Relaxed structures: AgNbSe3

Films of AgNbSe3 with (100) faces were cut to different thicknesses. Each has the bulk's composition, and bare surfaces. Indices refer to the conventional cell of the ordered crystal (Cmcm). The in-plane lattice was held at the bulk's, and all atoms relaxed.

The (100) surface of AgNbSe3 (Cmcm), 3.5 Å film, relaxed in r2SCAN:
20
Lattice="14.6986 0 0 0 8.2271 0 0 0 14.7257" pbc="T T F"
Se 6.301 2.057 5.758
Se 8.398 6.17 5.758
Se 2.562 0.15 6.239
Se 2.562 3.964 6.239
Se 12.137 4.264 6.239
Se 12.137 8.077 6.239
Nb 4.439 2.057 7.229
Nb 10.259 6.17 7.229
Ag 7.349 0 7.318
Ag 7.349 4.114 7.318
Ag 0 0 7.407
Ag 0 4.114 7.407
Nb 11.788 2.057 7.497
Nb 2.91 6.17 7.497
Se 9.911 0.15 8.487
Se 9.911 3.964 8.487
Se 4.788 4.264 8.487
Se 4.788 8.077 8.487
Se 13.65 2.057 8.967
Se 1.049 6.17 8.967

The (100) surface of AgNbSe3 (Cmcm), 3.5 Å film, relaxed in PBEsol:
20
Lattice="14.56 0 0 0 8.1481 0 0 0 14.7257" pbc="T T F"
Se 6.327 2.037 5.793
Se 8.233 6.111 5.793
Se 2.533 0.201 6.288
Se 2.533 3.873 6.288
Se 12.027 4.275 6.288
Se 12.027 7.947 6.288
Nb 4.427 2.037 7.243
Nb 10.133 6.111 7.243
Ag 7.28 0 7.259
Ag 7.28 4.074 7.259
Ag 0 0 7.467
Nb 11.707 2.037 7.483
Ag 0 4.074 7.467
Nb 2.853 6.111 7.483
Se 9.813 0.201 8.438
Se 9.813 3.873 8.438
Se 4.747 4.275 8.438
Se 4.747 7.947 8.438
Se 13.607 2.037 8.932
Se 0.953 6.111 8.932

The (100) surface of AgNbSe3 (Cmcm), 5.2 Å film, relaxed in r2SCAN:
30
Lattice="14.6986 0 0 0 8.2271 0 0 0 16.4514" pbc="T T F"
Se 3.007 0.337 6.236
Se 3.007 3.777 6.236
Se 11.692 4.45 6.236
Se 11.692 7.89 6.236
Se 5.901 2.057 6.332
Se 8.798 6.17 6.332
Ag 7.349 0 6.61
Ag 7.349 4.114 6.61
Nb 11.25 2.057 6.898
Nb 3.449 6.17 6.898
Ag 0 0 8.226
Se 9.551 0.482 8.226
Nb 4.101 2.057 8.226
Se 13.456 2.057 8.226
Se 9.551 3.631 8.226
Ag 0 4.114 8.226
Se 5.147 4.596 8.226
Se 1.243 6.17 8.226
Nb 10.598 6.17 8.226
Se 5.147 7.745 8.226
Nb 11.25 2.057 9.553
Nb 3.449 6.17 9.553
Ag 7.349 0 9.842
Ag 7.349 4.114 9.842
Se 5.901 2.057 10.119
Se 8.798 6.17 10.119
Se 3.007 0.337 10.215
Se 3.007 3.777 10.215
Se 11.692 4.45 10.215
Se 11.692 7.89 10.215

The (100) surface of AgNbSe3 (Cmcm), 5.2 Å film, relaxed in PBEsol:
30
Lattice="14.56 0 0 0 8.1481 0 0 0 16.4514" pbc="T T F"
Se 2.964 0.351 6.315
Se 5.824 2.037 6.325
Se 2.964 3.723 6.315
Se 11.596 4.426 6.315
Se 8.736 6.111 6.325
Se 11.596 7.797 6.315
Ag 7.28 0 6.64
Ag 7.28 4.074 6.64
Nb 11.081 2.037 6.91
Nb 3.479 6.111 6.91
Ag 0 0 8.226
Se 9.428 0.442 8.226
Nb 4.037 2.037 8.226
Se 13.304 2.037 8.226
Se 9.428 3.632 8.226
Ag 0 4.074 8.226
Se 5.132 4.516 8.226
Se 1.256 6.111 8.226
Nb 10.523 6.111 8.226
Se 5.132 7.706 8.226
Nb 11.081 2.037 9.541
Nb 3.479 6.111 9.541
Ag 7.28 0 9.811
Ag 7.28 4.074 9.811
Se 2.964 0.351 10.136
Se 5.824 2.037 10.127
Se 2.964 3.723 10.136
Se 11.596 4.426 10.136
Se 8.736 6.111 10.127
Se 11.596 7.797 10.136

The (100) surface of AgNbSe3 (Cmcm), 6.9 Å film, relaxed in r2SCAN:
40
Lattice="14.6986 0 0 0 8.2271 0 0 0 18.177" pbc="T T F"
Se 2.486 0.302 6.118
Se 2.486 3.812 6.118
Se 12.212 4.416 6.118
Se 12.212 7.925 6.118
Se 5.822 2.057 6.316
Se 8.877 6.17 6.316
Ag 0 0 6.696
Ag 7.349 0 6.696
Ag 0 4.114 6.696
Ag 7.349 4.114 6.696
Nb 11.903 2.057 7.095
Nb 2.795 6.17 7.095
Nb 3.796 2.057 7.961
Nb 10.903 6.17 7.961
Se 10.019 0.608 8.186
Se 10.019 3.505 8.186
Se 4.68 4.722 8.186
Se 4.68 7.619 8.186
Se 13.602 2.057 8.742
Se 1.096 6.17 8.742
Se 6.253 2.057 9.435
Se 8.446 6.17 9.435
Se 2.67 0.608 9.991
Se 2.67 3.505 9.991
Se 12.029 4.722 9.991
Se 12.029 7.619 9.991
Nb 11.145 2.057 10.216
Nb 3.553 6.17 10.216
Nb 4.554 2.057 11.082
Nb 10.145 6.17 11.082
Ag 0 0 11.481
Ag 7.349 0 11.481
Ag 0 4.114 11.481
Ag 7.349 4.114 11.481
Se 13.171 2.057 11.861
Se 1.527 6.17 11.861
Se 9.836 0.302 12.059
Se 9.836 3.812 12.059
Se 4.863 4.416 12.059
Se 4.863 7.925 12.059

The (100) surface of AgNbSe3 (Cmcm), 6.9 Å film, relaxed in PBEsol:
40
Lattice="14.56 0 0 0 8.1481 0 0 0 18.177" pbc="T T F"
Se 2.407 0.335 6.218
Se 2.407 3.739 6.218
Se 12.153 4.41 6.218
Se 12.153 7.813 6.218
Se 5.784 2.037 6.365
Se 8.776 6.111 6.365
Ag 7.28 0 6.778
Ag 7.28 4.074 6.778
Ag 0 0 7.088
Ag 0 4.074 7.088
Nb 11.878 2.037 7.155
Nb 2.682 6.111 7.155
Nb 3.743 2.037 7.989
Nb 10.817 6.111 7.989
Se 9.946 0.598 8.167
Se 9.946 3.476 8.167
Se 4.614 4.673 8.167
Se 4.614 7.55 8.167
Se 13.589 2.037 8.819
Se 0.971 6.111 8.819
Se 6.309 2.037 9.358
Se 8.251 6.111 9.358
Se 2.666 0.598 10.01
Se 2.666 3.476 10.01
Se 11.894 4.673 10.01
Se 11.894 7.55 10.01
Nb 11.023 2.037 10.188
Nb 3.537 6.111 10.188
Nb 4.598 2.037 11.022
Nb 9.962 6.111 11.022
Ag 7.28 0 11.089
Ag 7.28 4.074 11.089
Ag 0 0 11.399
Ag 0 4.074 11.399
Se 13.064 2.037 11.812
Se 1.496 6.111 11.812
Se 9.687 0.335 11.959
Se 9.687 3.739 11.959
Se 4.873 4.41 11.959
Se 4.873 7.813 11.959
